Computed properties of Ge3Sb2S3Te3 (Cm)

This crystal was modelled from Ge3Sb2Se3Te3 (Cm; itself made from Ge3Sb2Te6 by substitution) by replacing Se by S.

How was it computed?
Structure relaxed by r2SCAN in the program VASP. Also run on that structure: the hybrid HSE06 (VASP). Relaxed separately: PBEsol (GPAW).

Computing times, on virtual CPUs of a shared Intel Xeon server
Method | k-points | One run
r2SCAN (VASP) | 5×5×3 | not given
r2SCAN (GPAW) | 5×5×3 | 8.9 min on 8 CPUs
PBEsol (GPAW) | 5×5×3 | 5.3 min on 2 CPUs
HSE06 (VASP) | 3×3×2 | not given
One run is the wall time to compute the 11-atom cell from scratch, at fixed geometry with those k-points, plus any analysis of its bands, orbitals and charges, which differs between methods.

A machine-learned potential finds that this structure, once disturbed, distorts and gains at least 19 meV per atom. Spin-orbit coupling is left out of the properties listed below, though the crystal holds Te. The formation energy's elemental references include the S8 molecule.

Where are the atoms?
data_Ge3Sb2S3Te3
_symmetry_space_group_name_H-M 'Cm'
_symmetry_Int_Tables_number 8
_cell_length_a 13.028
_cell_length_b 5.889
_cell_length_c 8.902
_cell_angle_alpha 90
_cell_angle_beta 113.59
_cell_angle_gamma 90
loop_
_atom_site_label
_atom_site_fract_x
_atom_site_fract_y
_atom_site_fract_z
Ge1 0.3235 0 0.6739
Ge2 0.9964 0 0.4749
Ge3 0.6469 0 0.334
S1 0.5069 0 0.4928
S2 0.5035 0 0.0614
S3 0.1919 0 0.814
Sb1 0.6621 0 0.7749
Sb2 0.3388 0 0.1181
Te1 0.8531 0 0.7133
Te2 0.8152 0 0.1816
Te3 0.1617 0 0.361

What does the calculation predict?
Property | r2SCAN | HSE06 | PBEsol
Band gap (eV) | 0.44 | 0.55 | 0.16
Formation energy (eV/atom) | −0.081 | n/a | −0.120
Volume per atom (Å³) | 28.45 | n/a | 25.90
Harmonic-mean electron mass (m_e) | 0.174 | n/a | n/a

In r2SCAN the gap is indirect.

What is known of its stability?
At 0 K, the machine-learned potential PET-MAD-S 1.6 finds it unstable, with imaginary vibration at the zone centre (down to 140i cm⁻¹).